Relaxed structures: WMoS2Se2

The amount of Cl in WMoS2Se2 was varied, by putting it in place of one Se atom (site 1 of 4) in cells of 24 and 12 atoms. In each cell the atoms and the lattice relaxed.

WMoS2Se2 (Pm), relaxed in r2SCAN+D3(BJ) (VASP):
{"group": "Pm", "cell": {"a": 5.598, "b": 3.234, "c": 12.722, "beta": 90.48}, "sites": [["Mo", "1a", 0.8344, 0, 0.2517], ["Mo", "1b", 0.6604, 0.5, 0.7527], ["S", "1a", 0.8323, 0, 0.8718], ["S", "1b", 0.3261, 0.5, 0.6324], ["S", "1b", 0.3297, 0.5, 0.8742], ["S", "1b", 0.6731, 0.5, 0.3714], ["Se", "1a", 0.1684, 0, 0.1202], ["Se", "1a", 0.1742, 0, 0.3843], ["Se", "1a", 0.8257, 0, 0.6191], ["Se", "1b", 0.6697, 0.5, 0.1175], ["W", "1a", 0.1637, 0, 0.7528], ["W", "1b", 0.3422, 0.5, 0.2519]]}

WMoS2Se2 (Pm), relaxed in PBE+D3(BJ) (GPAW):
{"group": "Pm", "cell": {"a": 5.56, "b": 3.213, "c": 12.438, "beta": 90.49}, "sites": [["Mo", "1a", 0.8348, 0, 0.252], ["Mo", "1b", 0.6605, 0.5, 0.753], ["S", "1a", 0.8319, 0, 0.8758], ["S", "1b", 0.3265, 0.5, 0.6285], ["S", "1b", 0.3301, 0.5, 0.8781], ["S", "1b", 0.6736, 0.5, 0.3754], ["Se", "1a", 0.1679, 0, 0.1156], ["Se", "1a", 0.1741, 0, 0.3888], ["Se", "1a", 0.8248, 0, 0.6148], ["Se", "1b", 0.6703, 0.5, 0.1132], ["W", "1a", 0.1635, 0, 0.7529], ["W", "1b", 0.3419, 0.5, 0.2519]]}

Cl substituting for Se (site 1 of 4) in WMoS2Se2 (Pm), 12.5% Cl, relaxed in r2SCAN+D3(BJ) (VASP):
24
Lattice="-5.5832 -3.2213 0.014 5.5832 -3.2213 -0.014 -0.0353 -3.2213 12.6703" pbc="T T T"
Se -1.861 -4.837 1.474
Se -4.662 -3.221 1.547
Se 0.947 -3.221 1.517
Se -1.861 -1.606 1.474
Mo -0.988 -6.443 3.204
W -3.665 -4.844 3.209
W 1.918 -4.82 3.195
Mo -0.943 -3.221 3.202
S 3.733 -4.844 4.736
Cl 0.961 -6.443 4.837
S -1.85 -4.82 4.75
Se 0.948 -3.221 4.888
Se -0.979 -6.443 7.826
Se -0.983 -3.221 7.83
S -3.773 -4.83 8.003
S 1.81 -4.834 7.989
W 0.895 -6.443 9.53
Mo -1.916 -4.832 9.536
Mo 3.667 -4.832 9.522
W 0.895 -3.221 9.53
S 4.618 -6.443 11.041
S 1.813 -8.054 11.076
S -0.965 -6.443 11.053
S 1.813 -4.831 11.076

Cl substituting for Se (site 1 of 4) in WMoS2Se2 (Pm), 12.5% Cl, relaxed in PBE+D3(BJ) (GPAW):
24
Lattice="-5.5368 -3.1963 0.0175 5.5368 -3.1963 -0.0175 -0.0436 -3.1963 12.4013" pbc="T T T"
Se -1.844 -4.805 1.393
Se -4.62 -3.196 1.434
Se 0.936 -3.196 1.422
Se -1.844 -1.588 1.393
Mo -0.943 -6.393 3.138
W -3.655 -4.794 3.142
W 1.882 -4.795 3.125
Mo -0.933 -3.196 3.133
S -1.833 -4.787 4.692
S 3.704 -4.802 4.674
Cl 0.952 -6.393 4.777
Se 0.935 -3.196 4.842
Se -0.983 -6.393 7.612
Se -0.988 -3.196 7.615
S -3.748 -4.793 7.792
S 1.788 -4.796 7.774
W 0.879 -6.393 9.334
Mo -1.907 -4.794 9.343
Mo 3.629 -4.795 9.325
W 0.879 -3.196 9.333
S 1.794 -7.992 10.894
S -0.967 -6.393 10.875
S 4.57 -6.393 10.859
S 1.794 -4.794 10.894

Cl substituting for Se (site 1 of 4) in WMoS2Se2 (Pm), 25% Cl, relaxed in r2SCAN+D3(BJ) (VASP):
12
Lattice="0 -3.21 0 -5.5413 0 0.0347 0.081 0 -12.7959" pbc="T T T"
Se -4.499 0 -11.306
Se -1.796 -1.605 -11.21
W -3.722 -1.605 -9.56
Mo -0.726 0 -9.557
S -1.778 -1.605 -8.088
Cl -4.526 0 -7.735
Se -0.939 0 -4.881
S -3.707 -1.605 -4.689
Mo -1.855 -1.605 -3.162
W -4.612 0 -3.143
S -3.691 -1.605 -1.597
S -0.912 0 -1.639

Cl substituting for Se (site 1 of 4) in WMoS2Se2 (Pm), 25% Cl, relaxed in PBE+D3(BJ) (GPAW):
12
Lattice="0 -3.1884 0 -5.5069 0 0.0326 0.0774 0 -12.5284" pbc="T T T"
Se -4.478 0 -11.13
Se -1.785 -1.594 -11.039
W -3.69 -1.594 -9.365
Mo -0.736 0 -9.362
S -1.768 -1.594 -7.873
Cl -4.503 0 -7.552
Se -0.936 0 -4.821
S -3.68 -1.594 -4.628
Mo -1.842 -1.594 -3.084
W -4.584 0 -3.067
S -3.665 -1.594 -1.508
S -0.909 0 -1.547
